Relaxed structures from a DFT study of Ca on W's site in WSe2 (P63/mmc)

They can include metastable forms and reference structures, such as a clean host or a free molecule. Learned potentials proposed many of the starting structures, and made any amorphous part.

A periodic cell (CaSe36W17, charge -2), relaxed in r2SCAN+rVV10:
54
Lattice="9.9001 0 0 4.95 8.5737 0 0 0 13.1509" pbc="T T T"
Se 1.797 0.864 1.574
Se 4.941 0.948 1.607
Se 8.09 0.861 1.568
Se 3.304 3.818 1.642
Se 6.625 3.813 1.644
Se 9.897 3.98 1.575
Se 4.959 6.706 1.649
Se 8.283 6.681 1.584
Se 11.531 6.664 1.598
W 3.345 1.888 3.282
W 6.528 1.882 3.285
Ca 9.881 1.894 3.281
W 4.963 4.777 3.284
W 11.552 4.818 3.285
W 8.259 4.86 3.284
W 6.7 7.578 3.281
W 9.892 7.609 3.284
W 13.123 7.568 3.282
Se 3.305 3.817 4.925
Se 6.626 3.813 4.923
Se 4.961 6.707 4.917
Se 1.796 0.863 4.988
Se 4.941 0.946 4.962
Se 8.094 0.86 4.997
Se 9.897 3.976 4.994
Se 8.282 6.682 4.984
Se 11.533 6.663 4.97
Se 3.299 1.905 8.195
Se 6.599 1.904 8.195
Se 9.899 1.904 8.196
Se 4.949 4.763 8.196
Se 8.249 4.762 8.195
Se 11.548 4.761 8.193
Se 6.599 7.621 8.196
Se 9.9 7.622 8.199
Se 13.198 7.621 8.194
W 1.656 0.957 9.861
W 4.954 0.961 9.861
W 8.254 0.957 9.861
W 3.304 3.814 9.861
W 6.605 3.814 9.861
W 9.906 3.817 9.86
W 4.955 6.674 9.86
W 8.253 6.672 9.86
W 11.558 6.67 9.86
Se 3.298 1.903 11.528
Se 6.599 1.902 11.527
Se 9.899 1.904 11.526
Se 4.949 4.762 11.525
Se 8.249 4.761 11.525
Se 11.55 4.762 11.525
Se 6.599 7.621 11.526
Se 9.901 7.62 11.523
Se 13.198 7.621 11.526

A periodic cell (CaSe36W17, charge -2, atomic moments summing to 1.6 μB), relaxed in r2SCAN+rVV10:
54
Lattice="9.9001 0 0 4.95 8.5737 0 0 0 13.1509" pbc="T T T"
Se 1.805 0.861 1.557
Se 4.967 0.934 1.57
Se 8.126 0.883 1.567
Se 9.898 4.001 1.558
Se 4.953 6.682 1.649
Se 8.277 6.689 1.585
Se 11.539 6.702 1.575
Se 3.258 3.788 1.671
Se 6.617 3.807 1.651
W 3.39 1.815 3.285
W 6.523 1.86 3.284
Ca 9.912 1.913 3.283
W 4.94 4.756 3.284
W 8.239 4.863 3.285
W 11.518 4.888 3.284
W 6.672 7.561 3.284
W 9.908 7.63 3.284
W 13.131 7.575 3.285
Se 3.258 3.789 4.898
Se 6.617 3.806 4.916
Se 4.954 6.682 4.921
Se 1.806 0.861 5.01
Se 4.969 0.931 4.999
Se 8.127 0.881 5.002
Se 9.898 3.999 5.011
Se 8.277 6.689 4.983
Se 11.54 6.7 4.994
Se 3.299 1.904 8.195
Se 6.599 1.904 8.196
Se 9.899 1.905 8.194
Se 4.947 4.762 8.194
Se 8.247 4.761 8.195
Se 11.548 4.761 8.194
Se 6.597 7.62 8.196
Se 9.898 7.622 8.199
Se 13.199 7.623 8.194
W 1.655 0.957 9.86
W 4.954 0.96 9.861
W 8.255 0.958 9.86
W 3.305 3.815 9.86
W 6.602 3.814 9.86
W 9.905 3.816 9.86
W 4.953 6.671 9.859
W 8.252 6.671 9.86
W 11.557 6.671 9.859
Se 3.297 1.903 11.526
Se 6.601 1.903 11.526
Se 9.899 1.904 11.526
Se 4.948 4.761 11.526
Se 8.248 4.761 11.523
Se 11.549 4.762 11.524
Se 6.597 7.62 11.524
Se 9.9 7.618 11.521
Se 13.199 7.621 11.524

A periodic cell (CaSe36W17), relaxed in r2SCAN+rVV10:
54
Lattice="9.9001 0 0 4.95 8.5737 0 0 0 13.1509" pbc="T T T"
Se 8.301 6.702 1.547
Se 1.837 0.836 1.571
Se 4.985 0.934 1.571
Se 8.139 0.887 1.583
Se 9.897 4.041 1.579
Se 4.962 6.681 1.646
Se 11.551 6.718 1.57
Se 3.239 3.776 1.684
Se 6.629 3.81 1.655
W 3.407 1.79 3.289
W 6.542 1.862 3.287
Ca 9.934 1.924 3.282
W 4.942 4.754 3.287
W 8.219 4.918 3.291
W 11.511 4.923 3.287
W 6.703 7.516 3.283
W 9.916 7.632 3.287
W 13.148 7.581 3.287
Se 3.239 3.777 4.891
Se 6.627 3.809 4.922
Se 4.964 6.682 4.926
Se 1.836 0.836 4.999
Se 4.988 0.932 5.005
Se 8.143 0.887 4.989
Se 9.895 4.039 4.999
Se 8.299 6.705 5.027
Se 11.553 6.716 5.005
Se 3.311 1.911 8.202
Se 6.612 1.911 8.202
Se 9.912 1.911 8.2
Se 4.958 4.767 8.201
Se 8.259 4.768 8.202
Se 11.561 4.769 8.2
Se 6.61 7.627 8.205
Se 9.912 7.63 8.206
Se 13.211 7.628 8.201
W 1.668 0.965 9.864
W 4.967 0.969 9.863
W 8.269 0.966 9.863
W 3.316 3.822 9.863
W 6.615 3.821 9.864
W 9.918 3.824 9.861
W 4.966 6.678 9.862
W 8.266 6.68 9.863
W 11.571 6.678 9.862
Se 3.31 1.911 11.525
Se 6.612 1.911 11.524
Se 9.911 1.913 11.525
Se 4.958 4.767 11.524
Se 8.261 4.769 11.52
Se 11.561 4.77 11.523
Se 6.609 7.626 11.523
Se 9.914 7.627 11.519
Se 13.211 7.628 11.523

A periodic cell (CaSe36W17, atomic moments summing to 1.7 μB), relaxed in r2SCAN+rVV10:
54
Lattice="9.9001 0 0 4.95 8.5737 0 0 0 13.1509" pbc="T T T"
Se 1.8 0.854 1.571
Se 4.951 0.938 1.596
Se 8.107 0.869 1.571
Se 6.628 3.805 1.649
Se 9.889 3.997 1.573
Se 4.956 6.699 1.648
Se 8.283 6.689 1.568
Se 11.531 6.68 1.591
Se 3.289 3.807 1.652
W 3.353 1.856 3.284
W 6.532 1.86 3.286
Ca 9.9 1.905 3.289
W 4.957 4.768 3.284
W 11.533 4.839 3.284
W 8.253 4.876 3.286
W 6.698 7.566 3.282
W 9.895 7.618 3.284
W 13.121 7.581 3.282
Se 3.289 3.807 4.916
Se 6.627 3.805 4.921
Se 4.957 6.699 4.918
Se 1.803 0.851 4.998
Se 4.949 0.936 4.972
Se 8.104 0.867 5
Se 9.89 3.999 4.999
Se 8.283 6.69 5
Se 11.534 6.681 4.976
Se 3.299 1.903 8.199
Se 6.598 1.902 8.199
Se 9.899 1.902 8.198
Se 4.948 4.761 8.2
Se 8.249 4.761 8.198
Se 11.549 4.76 8.197
Se 6.598 7.62 8.201
Se 9.899 7.621 8.203
Se 13.199 7.62 8.198
W 1.656 0.958 9.861
W 4.955 0.96 9.86
W 8.255 0.958 9.859
W 3.304 3.815 9.859
W 6.605 3.814 9.859
W 9.905 3.816 9.858
W 4.955 6.673 9.86
W 8.253 6.672 9.859
W 11.557 6.671 9.859
Se 3.297 1.904 11.522
Se 6.599 1.904 11.521
Se 9.898 1.905 11.521
Se 4.948 4.762 11.519
Se 8.249 4.762 11.518
Se 11.548 4.763 11.519
Se 6.598 7.621 11.521
Se 9.899 7.62 11.517
Se 13.197 7.621 11.52

A periodic cell (CaSe36W17, charge -1, atomic moments summing to 0.8 μB), relaxed in r2SCAN+rVV10:
54
Lattice="9.9001 0 0 4.95 8.5737 0 0 0 13.1509" pbc="T T T"
Se 1.812 0.846 1.569
Se 4.956 0.938 1.587
Se 8.111 0.874 1.578
Se 6.623 3.807 1.648
Se 9.89 4.01 1.573
Se 4.955 6.693 1.646
Se 8.286 6.689 1.562
Se 11.534 6.688 1.586
Se 3.271 3.797 1.662
W 3.371 1.836 3.284
W 6.528 1.868 3.285
Ca 9.907 1.909 3.284
W 4.951 4.765 3.284
W 8.231 4.888 3.287
W 11.524 4.865 3.284
W 6.698 7.541 3.281
W 9.894 7.619 3.284
W 13.131 7.575 3.283
Se 3.271 3.797 4.906
Se 6.622 3.806 4.921
Se 4.957 6.694 4.92
Se 1.813 0.845 4.995
Se 4.957 0.935 4.981
Se 8.112 0.872 4.99
Se 9.89 4.008 4.999
Se 8.284 6.691 5.006
Se 11.536 6.687 4.982
Se 3.298 1.904 8.197
Se 6.598 1.904 8.198
Se 9.899 1.903 8.196
Se 4.947 4.761 8.197
Se 8.248 4.761 8.197
Se 11.548 4.761 8.195
Se 6.598 7.62 8.199
Se 9.899 7.622 8.201
Se 13.198 7.621 8.197
W 1.656 0.957 9.861
W 4.954 0.961 9.861
W 8.255 0.957 9.86
W 3.304 3.814 9.86
W 6.604 3.815 9.861
W 9.905 3.816 9.859
W 4.954 6.672 9.859
W 8.253 6.672 9.86
W 11.557 6.671 9.859
Se 3.298 1.904 11.524
Se 6.599 1.903 11.523
Se 9.898 1.905 11.523
Se 4.947 4.761 11.522
Se 8.249 4.761 11.52
Se 11.549 4.762 11.522
Se 6.598 7.619 11.522
Se 9.901 7.62 11.519
Se 13.198 7.62 11.522

A periodic cell (CaSe36W17, charge -1, atomic moments summing to 2.5 μB), relaxed in r2SCAN+rVV10:
54
Lattice="9.9001 0 0 4.95 8.5737 0 0 0 13.1509" pbc="T T T"
Se 1.793 0.865 1.558
Se 4.959 0.935 1.588
Se 8.121 0.879 1.557
Se 9.896 3.988 1.558
Se 8.276 6.688 1.584
Se 11.536 6.691 1.587
Se 3.28 3.802 1.657
Se 6.622 3.806 1.651
Se 4.954 6.691 1.652
W 3.363 1.843 3.284
W 6.532 1.857 3.284
Ca 9.9 1.906 3.284
W 4.948 4.761 3.284
W 8.258 4.856 3.285
W 11.527 4.851 3.284
W 6.682 7.581 3.284
W 9.902 7.623 3.284
W 13.123 7.585 3.285
Se 3.28 3.801 4.912
Se 6.622 3.805 4.917
Se 4.955 6.69 4.917
Se 1.794 0.864 5.01
Se 4.96 0.933 4.981
Se 8.121 0.878 5.012
Se 9.896 3.986 5.011
Se 8.276 6.687 4.985
Se 11.537 6.689 4.982
Se 3.299 1.904 8.198
Se 6.599 1.903 8.198
Se 9.899 1.904 8.196
Se 4.948 4.762 8.196
Se 8.248 4.761 8.197
Se 11.549 4.761 8.196
Se 6.597 7.62 8.198
Se 9.898 7.62 8.201
Se 13.2 7.622 8.196
W 1.655 0.957 9.86
W 4.955 0.96 9.86
W 8.256 0.958 9.86
W 3.305 3.815 9.86
W 6.603 3.815 9.859
W 9.905 3.816 9.859
W 4.954 6.672 9.86
W 8.252 6.672 9.86
W 11.557 6.672 9.859
Se 3.298 1.904 11.523
Se 6.6 1.904 11.523
Se 9.899 1.905 11.523
Se 4.948 4.761 11.523
Se 8.248 4.761 11.521
Se 11.549 4.762 11.521
Se 6.598 7.62 11.522
Se 9.899 7.619 11.518
Se 13.199 7.621 11.522

A periodic cell (CaSe36W17, charge +1, atomic moments summing to 0.9 μB), relaxed in r2SCAN+rVV10:
54
Lattice="9.9001 0 0 4.95 8.5737 0 0 0 13.1509" pbc="T T T"
Se 8.303 6.698 1.544
Se 1.83 0.834 1.571
Se 4.985 0.934 1.579
Se 8.136 0.882 1.576
Se 9.894 4.035 1.573
Se 4.964 6.685 1.644
Se 11.547 6.71 1.574
Se 3.255 3.781 1.682
Se 6.632 3.807 1.654
W 3.397 1.798 3.291
W 6.542 1.86 3.294
Ca 9.928 1.924 3.283
W 4.954 4.761 3.288
W 8.223 4.918 3.292
W 11.512 4.906 3.285
W 6.71 7.519 3.281
W 9.914 7.631 3.288
W 13.142 7.584 3.281
Se 3.252 3.788 4.894
Se 6.631 3.811 4.926
Se 4.963 6.688 4.925
Se 1.829 0.84 5
Se 4.981 0.932 5.001
Se 8.137 0.887 4.996
Se 9.891 4.035 5
Se 8.297 6.708 5.03
Se 11.552 6.714 4.998
Se 3.312 1.909 8.204
Se 6.611 1.908 8.205
Se 9.912 1.91 8.203
Se 4.959 4.766 8.206
Se 8.261 4.768 8.203
Se 11.56 4.767 8.201
Se 6.611 7.626 8.207
Se 9.911 7.629 8.21
Se 13.213 7.628 8.204
W 1.669 0.965 9.864
W 4.968 0.969 9.864
W 8.269 0.966 9.863
W 3.316 3.821 9.862
W 6.618 3.822 9.862
W 9.918 3.824 9.861
W 4.967 6.681 9.863
W 8.265 6.679 9.862
W 11.571 6.679 9.861
Se 3.308 1.911 11.524
Se 6.614 1.912 11.522
Se 9.91 1.913 11.522
Se 4.958 4.769 11.519
Se 8.26 4.769 11.519
Se 11.56 4.771 11.52
Se 6.61 7.628 11.521
Se 9.912 7.626 11.515
Se 13.209 7.629 11.52

A periodic cell (CaSe36W17, charge -4), relaxed in r2SCAN+rVV10:
54
Lattice="9.9001 0 0 4.95 8.5737 0 0 0 13.1509" pbc="T T T"
Se 1.797 0.878 1.553
Se 4.975 0.944 1.575
Se 8.135 0.888 1.552
Se 6.624 3.816 1.646
Se 9.909 3.983 1.552
Se 8.279 6.69 1.61
Se 11.556 6.702 1.584
Se 3.288 3.804 1.664
Se 4.967 6.688 1.654
W 3.389 1.839 3.287
W 6.529 1.875 3.284
Ca 9.901 1.904 3.285
W 4.959 4.767 3.287
W 8.268 4.84 3.283
W 11.537 4.869 3.286
W 6.672 7.593 3.29
W 9.921 7.636 3.287
W 13.144 7.573 3.292
Se 3.288 3.804 4.909
Se 6.629 3.816 4.919
Se 4.967 6.684 4.931
Se 1.798 0.878 5.021
Se 4.978 0.944 4.997
Se 8.135 0.884 5.025
Se 9.909 3.976 5.018
Se 8.28 6.687 4.964
Se 11.554 6.697 4.993
Se 3.312 1.911 8.193
Se 6.614 1.908 8.191
Se 9.913 1.915 8.194
Se 4.963 4.771 8.185
Se 8.259 4.769 8.194
Se 11.562 4.77 8.191
Se 6.607 7.624 8.193
Se 9.912 7.629 8.195
Se 13.212 7.633 8.187
W 1.67 0.961 9.861
W 4.968 0.968 9.864
W 8.268 0.965 9.862
W 3.322 3.824 9.862
W 6.611 3.818 9.862
W 9.917 3.827 9.865
W 4.963 6.676 9.863
W 8.264 6.679 9.863
W 11.571 6.679 9.861
Se 3.312 1.911 11.535
Se 6.615 1.908 11.539
Se 9.914 1.912 11.531
Se 4.964 4.77 11.54
Se 8.256 4.769 11.531
Se 11.563 4.771 11.531
Se 6.609 7.627 11.533
Se 9.914 7.628 11.531
Se 13.211 7.631 11.533

A periodic cell (CaSe36W17, charge -3, atomic moments summing to 0.8 μB), relaxed in r2SCAN+rVV10:
54
Lattice="9.9001 0 0 4.95 8.5737 0 0 0 13.1509" pbc="T T T"
Se 1.798 0.873 1.567
Se 4.959 0.944 1.597
Se 8.121 0.873 1.565
Se 3.307 3.811 1.65
Se 6.633 3.811 1.648
Se 9.91 3.966 1.568
Se 8.288 6.68 1.594
Se 11.547 6.671 1.593
Se 4.97 6.697 1.656
W 3.367 1.873 3.287
W 6.537 1.874 3.286
Ca 9.9 1.893 3.295
W 4.968 4.769 3.287
W 8.27 4.848 3.286
W 11.557 4.829 3.287
W 6.698 7.582 3.288
W 9.908 7.613 3.286
W 13.135 7.57 3.287
Se 3.307 3.811 4.925
Se 6.634 3.81 4.922
Se 4.97 6.696 4.922
Se 1.806 0.869 5.013
Se 4.961 0.941 4.974
Se 8.117 0.867 5.014
Se 9.911 3.97 5.011
Se 8.289 6.68 4.978
Se 11.548 6.67 4.979
Se 3.299 1.905 8.19
Se 6.599 1.904 8.19
Se 9.899 1.906 8.19
Se 4.949 4.764 8.188
Se 8.249 4.762 8.19
Se 11.548 4.762 8.188
Se 6.597 7.62 8.191
Se 9.899 7.623 8.194
Se 13.198 7.623 8.188
W 1.657 0.957 9.857
W 4.954 0.962 9.859
W 8.254 0.957 9.857
W 3.305 3.815 9.858
W 6.603 3.814 9.858
W 9.905 3.818 9.858
W 4.953 6.673 9.858
W 8.251 6.672 9.858
W 11.558 6.67 9.857
Se 3.297 1.904 11.528
Se 6.601 1.903 11.528
Se 9.899 1.905 11.524
Se 4.95 4.762 11.527
Se 8.248 4.761 11.524
Se 11.549 4.763 11.525
Se 6.598 7.622 11.525
Se 9.9 7.62 11.522
Se 13.198 7.622 11.525

A periodic cell (CaSe76W37, charge +1, atomic moments summing to 0.8 μB), relaxed in r2SCAN+rVV10:
114
Lattice="-11.5501 -8.5737 0 -13.2001 5.7158 0 -6.6001 0 -13.1509" pbc="T T T"
Se -16.287 -7.742 -11.563
Se -18.152 -4.511 -11.563
Se -26.29 -1.955 -11.562
Se -19.815 -1.792 -11.551
Se -16.489 -1.792 -11.561
Se -8.447 0.835 -11.564
Se -11.636 0.911 -11.552
Se -16.42 3.754 -11.555
Se -24.706 -4.78 -11.535
Se -21.403 -4.783 -11.494
Se -14.917 -4.803 -11.477
Se -9.981 -1.971 -11.544
Se -23.067 -1.911 -11.532
Se -13.231 -1.942 -11.536
Se -24.78 0.924 -11.537
Se -21.468 0.987 -11.538
Se -18.165 0.999 -11.531
Se -14.847 0.954 -11.537
Se -19.8 3.857 -11.498
W -14.694 -6.788 -9.865
Ca -18.15 -6.663 -9.865
W -26.347 -3.837 -9.863
W -23.069 -3.818 -9.863
W -13.223 -3.84 -9.863
W -19.808 -3.639 -9.862
W -16.524 -3.621 -9.864
W -24.718 -0.969 -9.863
W -11.604 -0.982 -9.863
W -8.379 -1.027 -9.863
W -21.457 -0.903 -9.863
W -18.148 -0.894 -9.863
W -14.845 -0.937 -9.863
W -10.026 1.823 -9.863
W -23.143 1.872 -9.864
W -19.82 1.939 -9.863
W -16.484 1.897 -9.863
W -13.214 1.896 -9.862
W -18.02 4.67 -9.862
Se -16.287 -7.743 -8.165
Se -21.403 -4.784 -8.232
Se -14.916 -4.805 -8.25
Se -11.58 -4.792 -8.189
Se -18.151 -4.513 -8.165
Se -26.291 -1.955 -8.165
Se -9.981 -1.97 -8.183
Se -23.067 -1.911 -8.194
Se -13.231 -1.943 -8.19
Se -19.816 -1.792 -8.175
Se -16.489 -1.793 -8.165
Se -8.445 0.836 -8.164
Se -11.635 0.91 -8.174
Se -21.468 0.987 -8.189
Se -18.165 0.999 -8.195
Se -14.847 0.953 -8.189
Se -16.42 3.754 -8.17
Se -13.156 3.793 -8.191
Se -19.801 3.857 -8.228
Se -18.148 -6.668 -4.961
Se -19.801 -3.808 -4.953
Se -16.496 -3.809 -4.953
Se -8.25 -0.955 -4.954
Se -4.949 -0.956 -4.952
Se -19.801 1.907 -4.951
Se -9.903 1.907 -4.953
Se -14.845 -6.669 -4.95
Se -11.548 -6.668 -4.941
Se -23.099 -3.808 -4.949
Se -13.199 -3.813 -4.948
Se -9.902 -3.812 -4.947
Se -21.452 -0.953 -4.947
Se -18.149 -0.952 -4.95
Se -14.848 -0.952 -4.949
Se -11.55 -0.952 -4.949
Se -16.5 1.906 -4.949
Se -13.201 1.908 -4.948
Se -14.85 4.765 -4.946
W -13.199 -7.621 -3.281
W -21.45 -4.763 -3.289
W -18.148 -4.763 -3.294
W -14.849 -4.763 -3.287
W -11.55 -4.763 -3.28
W -8.249 -4.762 -3.287
W -23.099 -1.905 -3.281
W -19.799 -1.904 -3.288
W -16.498 -1.905 -3.288
W -13.2 -1.906 -3.287
W -9.899 -1.905 -3.288
W -6.6 -1.906 -3.288
W -18.15 0.953 -3.288
W -14.85 0.953 -3.286
W -11.551 0.954 -3.287
W -8.25 0.953 -3.296
W -4.949 0.953 -3.294
W -16.5 3.811 -3.286
W -13.199 3.812 -3.287
Se -14.854 -6.668 -1.624
Se -11.549 -6.668 -1.614
Se -23.098 -3.813 -1.622
Se -19.798 -3.811 -1.629
Se -16.5 -3.812 -1.627
Se -13.203 -3.809 -1.622
Se -9.897 -3.808 -1.623
Se -6.601 -3.811 -1.624
Se -21.446 -0.951 -1.623
Se -18.148 -0.953 -1.627
Se -14.85 -0.952 -1.625
Se -11.55 -0.952 -1.626
Se -4.95 -0.95 -1.627
Se -8.249 -0.949 -1.629
Se -16.501 1.905 -1.625
Se -13.2 1.908 -1.624
Se -9.898 1.905 -1.629
Se -6.601 1.906 -1.633
Se -14.851 4.761 -1.622

A periodic cell (CaSe76W37, charge -2, atomic moments summing to 1.6 μB), relaxed in r2SCAN+rVV10:
114
Lattice="-11.5501 -8.5737 0 -13.2001 5.7158 0 -6.6001 0 -13.1509" pbc="T T T"
Se -16.317 -7.735 -11.587
Se -18.158 -4.549 -11.582
Se -26.319 -1.952 -11.553
Se -16.502 -1.814 -11.555
Se -8.421 0.85 -11.569
Se -24.723 -4.784 -11.531
Se -21.431 -4.782 -11.506
Se -14.918 -4.802 -11.477
Se -9.974 -1.96 -11.536
Se -23.078 -1.916 -11.528
Se -13.239 -1.939 -11.532
Se -19.82 -1.828 -11.535
Se -24.788 0.924 -11.531
Se -11.62 0.917 -11.536
Se -21.476 0.977 -11.532
Se -18.171 0.99 -11.527
Se -14.858 0.951 -11.538
Se -19.815 3.84 -11.503
Se -16.448 3.764 -11.544
W -14.731 -6.777 -9.863
Ca -18.136 -6.665 -9.863
W -26.361 -3.838 -9.863
W -23.084 -3.825 -9.864
W -13.232 -3.838 -9.863
W -19.832 -3.703 -9.864
W -16.538 -3.653 -9.863
W -24.727 -0.978 -9.863
W -11.607 -0.987 -9.863
W -8.356 -1.014 -9.864
W -21.46 -0.913 -9.863
W -18.154 -0.905 -9.863
W -14.859 -0.935 -9.863
W -23.152 1.875 -9.863
W -19.828 1.93 -9.863
W -16.487 1.895 -9.863
W -13.227 1.887 -9.863
W -9.996 1.853 -9.864
W -18.067 4.678 -9.863
Se -21.431 -4.782 -8.221
Se -14.918 -4.802 -8.249
Se -11.587 -4.793 -8.196
Se -26.318 -1.952 -8.174
Se -9.973 -1.96 -8.191
Se -23.077 -1.916 -8.199
Se -13.239 -1.939 -8.195
Se -19.819 -1.829 -8.192
Se -16.502 -1.814 -8.171
Se -11.62 0.917 -8.191
Se -8.42 0.85 -8.158
Se -21.475 0.977 -8.194
Se -18.17 0.99 -8.199
Se -14.857 0.951 -8.188
Se -19.815 3.841 -8.224
Se -16.448 3.765 -8.183
Se -13.173 3.789 -8.196
Se -16.316 -7.736 -8.14
Se -18.157 -4.549 -8.145
Se -18.149 -6.668 -4.963
Se -14.846 -6.668 -4.953
Se -23.1 -3.808 -4.951
Se -19.803 -3.809 -4.955
Se -16.497 -3.81 -4.956
Se -13.199 -3.813 -4.951
Se -18.15 -0.952 -4.953
Se -14.848 -0.952 -4.951
Se -11.55 -0.953 -4.953
Se -8.249 -0.955 -4.956
Se -4.95 -0.954 -4.955
Se -19.8 1.906 -4.954
Se -16.5 1.906 -4.951
Se -13.201 1.907 -4.952
Se -9.902 1.908 -4.956
Se -11.549 -6.668 -4.944
Se -9.902 -3.812 -4.949
Se -21.452 -0.953 -4.95
Se -14.85 4.765 -4.949
W -13.2 -7.62 -3.281
W -21.451 -4.762 -3.287
W -18.149 -4.762 -3.295
W -14.85 -4.763 -3.287
W -11.55 -4.762 -3.28
W -8.249 -4.763 -3.288
W -23.099 -1.905 -3.28
W -19.8 -1.905 -3.288
W -16.499 -1.906 -3.289
W -13.199 -1.906 -3.287
W -9.899 -1.905 -3.288
W -6.599 -1.905 -3.288
W -18.15 0.954 -3.288
W -14.849 0.954 -3.287
W -11.55 0.954 -3.289
W -8.249 0.953 -3.296
W -4.949 0.953 -3.293
W -16.5 3.811 -3.287
W -13.199 3.811 -3.287
Se -14.853 -6.668 -1.621
Se -11.549 -6.668 -1.612
Se -23.1 -3.812 -1.619
Se -19.798 -3.812 -1.626
Se -16.501 -3.812 -1.624
Se -13.202 -3.81 -1.619
Se -9.897 -3.809 -1.62
Se -6.601 -3.811 -1.622
Se -21.447 -0.951 -1.619
Se -18.149 -0.953 -1.625
Se -14.85 -0.953 -1.624
Se -11.549 -0.952 -1.624
Se -4.95 -0.95 -1.624
Se -8.249 -0.95 -1.627
Se -16.5 1.906 -1.623
Se -13.199 1.906 -1.622
Se -9.898 1.904 -1.627
Se -6.6 1.906 -1.631
Se -14.85 4.762 -1.619

A periodic cell (CaSe76W37), relaxed in r2SCAN+rVV10:
114
Lattice="-11.5501 -8.5737 0 -13.2001 5.7158 0 -6.6001 0 -13.1509" pbc="T T T"
Se -16.282 -7.743 -11.566
Se -18.149 -4.512 -11.565
Se -26.285 -1.954 -11.561
Se -16.489 -1.787 -11.568
Se -8.416 0.856 -11.556
Se -24.71 -4.781 -11.536
Se -21.415 -4.774 -11.507
Se -14.928 -4.808 -11.47
Se -9.968 -1.961 -11.53
Se -23.065 -1.91 -11.527
Se -13.231 -1.941 -11.537
Se -19.812 -1.806 -11.543
Se -24.784 0.93 -11.537
Se -11.621 0.919 -11.541
Se -21.471 0.983 -11.538
Se -18.166 0.997 -11.529
Se -14.845 0.953 -11.537
Se -19.8 3.842 -11.51
Se -16.428 3.759 -11.544
W -14.696 -6.802 -9.863
Ca -18.118 -6.652 -9.865
W -26.343 -3.833 -9.863
W -23.071 -3.825 -9.863
W -13.227 -3.836 -9.863
W -19.829 -3.67 -9.863
W -16.539 -3.608 -9.863
W -24.716 -0.966 -9.863
W -11.605 -0.982 -9.863
W -8.339 -1.002 -9.864
W -21.448 -0.902 -9.863
W -18.141 -0.895 -9.863
W -14.847 -0.939 -9.863
W -9.991 1.844 -9.864
W -23.144 1.87 -9.863
W -19.826 1.939 -9.863
W -16.481 1.895 -9.863
W -13.216 1.899 -9.863
W -18.056 4.668 -9.863
Se -14.928 -4.808 -8.256
Se -16.282 -7.742 -8.161
Se -21.415 -4.774 -8.22
Se -11.584 -4.786 -8.19
Se -18.149 -4.513 -8.162
Se -26.285 -1.954 -8.166
Se -9.968 -1.961 -8.197
Se -23.065 -1.91 -8.2
Se -13.231 -1.941 -8.19
Se -19.812 -1.806 -8.183
Se -16.489 -1.787 -8.158
Se -11.621 0.919 -8.186
Se -8.415 0.857 -8.172
Se -21.471 0.984 -8.189
Se -18.167 0.997 -8.197
Se -14.845 0.953 -8.189
Se -19.8 3.842 -8.216
Se -16.428 3.759 -8.182
Se -13.16 3.793 -8.19
Se -18.148 -6.668 -4.963
Se -14.844 -6.669 -4.951
Se -19.802 -3.808 -4.955
Se -16.496 -3.809 -4.955
Se -18.15 -0.952 -4.951
Se -14.848 -0.951 -4.95
Se -11.55 -0.953 -4.952
Se -8.25 -0.955 -4.956
Se -4.949 -0.956 -4.953
Se -19.802 1.905 -4.952
Se -13.201 1.907 -4.95
Se -9.903 1.907 -4.957
Se -11.548 -6.668 -4.941
Se -23.1 -3.808 -4.949
Se -13.2 -3.813 -4.95
Se -9.903 -3.812 -4.948
Se -21.453 -0.953 -4.948
Se -16.501 1.905 -4.95
Se -14.849 4.766 -4.947
W -13.199 -7.621 -3.28
W -21.45 -4.763 -3.289
W -18.149 -4.762 -3.296
W -14.85 -4.763 -3.287
W -11.55 -4.762 -3.28
W -8.25 -4.763 -3.286
W -23.099 -1.905 -3.279
W -19.8 -1.905 -3.288
W -16.499 -1.905 -3.289
W -13.2 -1.906 -3.288
W -9.899 -1.905 -3.289
W -6.6 -1.906 -3.288
W -18.151 0.953 -3.287
W -14.85 0.954 -3.287
W -11.55 0.953 -3.289
W -8.249 0.953 -3.297
W -4.949 0.953 -3.294
W -16.5 3.811 -3.286
W -13.199 3.811 -3.286
Se -14.854 -6.668 -1.622
Se -11.549 -6.668 -1.611
Se -23.098 -3.814 -1.621
Se -19.798 -3.812 -1.628
Se -16.501 -3.812 -1.626
Se -13.203 -3.809 -1.621
Se -9.898 -3.807 -1.62
Se -6.602 -3.811 -1.623
Se -21.446 -0.951 -1.62
Se -18.149 -0.953 -1.626
Se -14.85 -0.953 -1.625
Se -11.55 -0.952 -1.625
Se -4.95 -0.95 -1.625
Se -8.249 -0.949 -1.629
Se -16.501 1.905 -1.624
Se -13.199 1.906 -1.623
Se -9.898 1.904 -1.629
Se -6.6 1.906 -1.633
Se -14.851 4.761 -1.62
